Crystal record: Ta2Mo2SeTe7 (P3m1)

Ta2Mo2SeTe7 was derived from W2Mo2SeTe7 (P3m1; itself made from MoTe2 by substitution) by replacing W by Ta.

VASP relaxed the cell in rev-vdW-DF2, with PBE PAW potentials (Se, Mo_sv, Te, Ta_pv), a 450 eV cutoff, Gaussian smearing of 0.1 eV.

Computing times, on virtual CPUs of a shared server
Method | k-points | One run
rev-vdW-DF2 (VASP) | 10×10×1 | 1.9 min on 12 CPUs
r2SCAN (VASP) | 10×10×1 | 9.8 min on 6 CPUs
One run is the wall time to compute the 12-atom cell from scratch, at fixed geometry with those k-points, plus any analysis of its bands, orbitals and charges, which differs between methods.

The density of states is a broadened average over interpolated bands, and can be 20% or more from the value at the Fermi level itself.

Formation energy (eV/atom): rev-vdW-DF2 gives −0.337
Volume per atom (Å³): rev-vdW-DF2 gives 25.52
Density of states within 0.4 eV of E_F (states/eV per atom): rev-vdW-DF2 gives 0.45

It has no band gap in rev-vdW-DF2, and the states at the Fermi level are mainly Ta d and Te p.

Trigonal, P3m1 (No. 156), with a = 3.575 Å, c = 27.667 Å
Se 1b (1/3, 2/3, 0.4403)
Mo 1b (1/3, 2/3, 0.1258), 1b (1/3, 2/3, 0.6216)
Te 1b (1/3, 2/3, 0.3138), 1c (2/3, 1/3, 0.0609), 1c (2/3, 1/3, 0.1910), 1b (1/3, 2/3, 0.8060), 1c (2/3, 1/3, 0.5565), 1c (2/3, 1/3, 0.6866), 1b (1/3, 2/3, 0.9414)
Ta 1c (2/3, 1/3, 0.3826), 1c (2/3, 1/3, 0.8737)